Relaxed structures: LaSi

Films of LaSi with (010) faces were cut to different thicknesses. Each has the bulk's composition, and bare surfaces. The in-plane lattice was held at the bulk's, and all atoms relaxed.

The (010) surface of LaSi (Pnma), 4.0 Å film, relaxed in PBEsol (Quantum ESPRESSO):
8
Lattice="5.9863 0 0 0 8.3571 0 0 0 14.9808" pbc="T T F"
La 0.554 1.573 6.425
La 2.44 5.752 6.425
Si 3.847 0.268 6.72
Si 5.132 4.447 6.72
Si 0.854 3.91 8.261
Si 2.139 8.089 8.261
La 3.547 2.605 8.556
La 5.433 6.784 8.556

The (010) surface of LaSi (Pnma), 5.9 Å film, relaxed in PBEsol (Quantum ESPRESSO):
12
Lattice="5.9863 0 0 0 8.3571 0 0 0 16.9615" pbc="T T F"
Si 3.454 0.253 6.501
La 0.544 1.507 6.451
Si 5.525 4.431 6.501
La 2.449 5.685 6.451
La 3.732 2.699 8.481
Si 0.777 3.916 8.481
La 5.248 6.878 8.481
Si 2.216 8.094 8.481
Si 3.454 0.253 10.461
La 0.544 1.507 10.511
Si 5.525 4.431 10.461
La 2.449 5.685 10.511

The (010) surface of LaSi (Pnma), 7.9 Å film, relaxed in PBEsol (Quantum ESPRESSO):
16
Lattice="5.9863 0 0 0 8.3571 0 0 0 18.9423" pbc="T T F"
La 0.592 1.544 6.411
La 2.401 5.723 6.411
Si 3.537 0.26 6.508
Si 5.442 4.439 6.508
Si 0.736 3.908 8.432
Si 2.257 8.087 8.432
La 3.682 2.691 8.458
La 5.297 6.869 8.458
Si 3.73 0.27 10.51
La 0.689 1.488 10.484
Si 5.25 4.449 10.51
La 2.304 5.666 10.484
Si 0.544 3.918 12.434
Si 2.449 8.097 12.434
La 3.585 2.635 12.531
La 5.394 6.813 12.531
